Monoclinic TiSnSe2Te2 from first principles

TiSnSe2Te2 was derived from TiPtSe2Te2 (Pm; itself made from PtSe2 by substitution) by replacing Pt by Sn.

How was it computed?
We optimised the atoms and lattice with plane-wave PBE+D3(BJ) in VASP, keeping the symmetry.

Computing times, on virtual CPUs of a shared server
Method | k-points | One run
PBE+D3(BJ) (VASP) | 6×9×6 | 2.9 min on 1 CPU
One run is the wall time to compute the 6-atom cell from scratch, at fixed geometry with those k-points, plus any analysis of its bands, orbitals and charges, which differs between methods.

The density of states is a broadened average over interpolated bands, and can be 20% or more from the value at the Fermi level itself. In a related crystal, the density of states at E_F still moved on a denser k-mesh.

What does the calculation predict?
Formation energy (eV/atom): PBE+D3(BJ) gives −0.532
Volume per atom (Å³): PBE+D3(BJ) gives 26.67
Density of states at E_F (states/eV per atom): PBE+D3(BJ) gives 0.35

It has no band gap in PBE+D3(BJ), and the states at the Fermi level are mainly Te p and Ti d. Local-orbital optB88-vdW in the program CP2K disagrees on the volume per atom, giving 29.14 Å³.

Where are the atoms?
The crystal is monoclinic (Pm). Its primitive cell in JSON:
{"lattice_angstrom": [[6.3276, 0.0, -0.1056], [0.0, -3.7037, 0.0], [0.1143, 0.0, -6.8287]], "species": ["Ti", "Se", "Se", "Te", "Te", "Sn"], "fractional": [[0.958, 0.0, 0.0023], [0.7454, 0.0, 0.3199], [0.7554, 0.5, 0.8432], [0.2641, 0.5, 0.1342], [0.2769, 0.0, 0.7089], [0.0001, 0.5, 0.4915]]}